Relaxed structures: MgZnW2O8

In MgZnW2O8, every W atom was replaced by Mo or Te. Each began in the structure of MgZnW2O8, and the atoms and the lattice relaxed within its symmetry.

MgZnW2O8 (P2), relaxed in PBEsol (VASP):
{"group": "P2", "cell": {"a": 4.683, "b": 5.698, "c": 4.93, "beta": 90.5}, "sites": [["Mg", "1c", 0.5, 0.3317, 0], ["O", "2e", 0.2157, 0.1058, 0.1838], ["O", "2e", 0.2175, 0.8924, 0.6833], ["O", "2e", 0.2579, 0.3757, 0.652], ["O", "2e", 0.2583, 0.6219, 0.1496], ["W", "1a", 0, 0.8202, 0], ["W", "1b", 0, 0.1802, 0.5], ["Zn", "1d", 0.5, 0.6764, 0.5]]}

MgZnW2O8 (P2), relaxed in rSCAN (VASP):
{"group": "P2", "cell": {"a": 4.668, "b": 5.69, "c": 4.919, "beta": 90.46}, "sites": [["Mg", "1c", 0.5, 0.3307, 0], ["O", "2e", 0.2167, 0.1062, 0.1848], ["O", "2e", 0.2172, 0.8924, 0.6843], ["O", "2e", 0.2572, 0.3758, 0.6531], ["O", "2e", 0.2577, 0.6212, 0.1493], ["W", "1a", 0, 0.8183, 0], ["W", "1b", 0, 0.1821, 0.5], ["Zn", "1d", 0.5, 0.6776, 0.5]]}

MgZnW2O8 (P2), relaxed in LDA (SIESTA):
{"group": "P2", "cell": {"a": 4.628, "b": 5.63, "c": 4.88, "beta": 90.29}, "sites": [["Mg", "1c", 0.5, 0.3303, 0], ["O", "2e", 0.2169, 0.1039, 0.1837], ["O", "2e", 0.2189, 0.8938, 0.6831], ["O", "2e", 0.2584, 0.3795, 0.6523], ["O", "2e", 0.2588, 0.6189, 0.1513], ["W", "1a", 0, 0.8178, 0], ["W", "1b", 0, 0.1823, 0.5], ["Zn", "1d", 0.5, 0.6773, 0.5]]}

MgZnMo2O8 (P2), relaxed in PBEsol (VASP):
{"group": "P2", "cell": {"a": 4.682, "b": 5.7, "c": 4.878, "beta": 90.01}, "sites": [["Mg", "1c", 0.5, 0.3252, 0], ["Mo", "1a", 0, 0.8132, 0], ["Mo", "1b", 0, 0.187, 0.5], ["O", "2e", 0.2149, 0.1046, 0.1876], ["O", "2e", 0.2177, 0.8931, 0.6872], ["O", "2e", 0.2566, 0.3763, 0.6528], ["O", "2e", 0.2571, 0.6212, 0.1509], ["Zn", "1d", 0.5, 0.684, 0.5]]}

MgZnMo2O8 (P2), relaxed in rSCAN (VASP):
{"group": "P2", "cell": {"a": 4.669, "b": 5.7, "c": 4.876, "beta": 90.01}, "sites": [["Mg", "1c", 0.5, 0.3248, 0], ["Mo", "1a", 0, 0.8109, 0], ["Mo", "1b", 0, 0.1893, 0.5], ["O", "2e", 0.2167, 0.1057, 0.1896], ["O", "2e", 0.2178, 0.8923, 0.6891], ["O", "2e", 0.2555, 0.3764, 0.6545], ["O", "2e", 0.2562, 0.6202, 0.1513], ["Zn", "1d", 0.5, 0.6858, 0.5]]}

MgZnMo2O8 (P2), relaxed in LDA (SIESTA):
{"group": "P2", "cell": {"a": 4.628, "b": 5.633, "c": 4.848, "beta": 90.05}, "sites": [["Mg", "1c", 0.5, 0.6738, 0], ["Mo", "1a", 0, 0.1863, 0], ["Mo", "1b", 0, 0.8136, 0.5], ["O", "2e", 0.2164, 0.8971, 0.8144], ["O", "2e", 0.2194, 0.1054, 0.315], ["O", "2e", 0.2585, 0.6201, 0.3471], ["O", "2e", 0.259, 0.3816, 0.8476], ["Zn", "1d", 0.5, 0.318, 0.5]]}

MgZnTe2O8 (P2), relaxed in PBEsol (VASP):
{"group": "P2", "cell": {"a": 4.705, "b": 5.633, "c": 5.058, "beta": 93.47}, "sites": [["Mg", "1c", 0.5, 0.3464, 0], ["O", "2e", 0.2204, 0.1043, 0.1842], ["O", "2e", 0.2205, 0.8962, 0.6851], ["O", "2e", 0.2602, 0.3787, 0.6583], ["O", "2e", 0.2611, 0.6196, 0.1567], ["Te", "1a", 0, 0.8343, 0], ["Te", "1b", 0, 0.1664, 0.5], ["Zn", "1d", 0.5, 0.655, 0.5]]}

MgZnTe2O8 (P2), relaxed in rSCAN (VASP):
{"group": "P2", "cell": {"a": 4.681, "b": 5.609, "c": 5.031, "beta": 93.31}, "sites": [["Mg", "1c", 0.5, 0.3486, 0], ["O", "2e", 0.2176, 0.896, 0.6846], ["O", "2e", 0.2188, 0.1048, 0.1838], ["O", "2e", 0.2594, 0.3759, 0.658], ["O", "2e", 0.2604, 0.622, 0.1548], ["Te", "1a", 0, 0.8353, 0], ["Te", "1b", 0, 0.1655, 0.5], ["Zn", "1d", 0.5, 0.6534, 0.5]]}

MgZnTe2O8 (P2), held on the lattice of MgZnW2O8, relaxed in PBEsol (VASP):
{"group": "P2", "cell": {"a": 4.683, "b": 5.698, "c": 4.93, "beta": 90.5}, "sites": [["Mg", "1c", 0.5, 0.3461, 0], ["O", "2e", 0.2232, 0.1013, 0.175], ["O", "2e", 0.2234, 0.8991, 0.6757], ["O", "2e", 0.2581, 0.6199, 0.1568], ["O", "2e", 0.2585, 0.3779, 0.6584], ["Te", "1a", 0, 0.8299, 0], ["Te", "1b", 0, 0.1709, 0.5], ["Zn", "1d", 0.5, 0.6566, 0.5]]}

MgZnTe2O8 (P2), held on the lattice of MgZnW2O8, relaxed in rSCAN (VASP):
{"group": "P2", "cell": {"a": 4.669, "b": 5.69, "c": 4.919, "beta": 90.45}, "sites": [["Mg", "1c", 0.5, 0.348, 0], ["O", "2e", 0.22, 0.8985, 0.6757], ["O", "2e", 0.2211, 0.102, 0.1752], ["O", "2e", 0.2574, 0.6229, 0.1544], ["O", "2e", 0.2578, 0.3744, 0.6575], ["Te", "1a", 0, 0.8315, 0], ["Te", "1b", 0, 0.1694, 0.5], ["Zn", "1d", 0.5, 0.6554, 0.5]]}
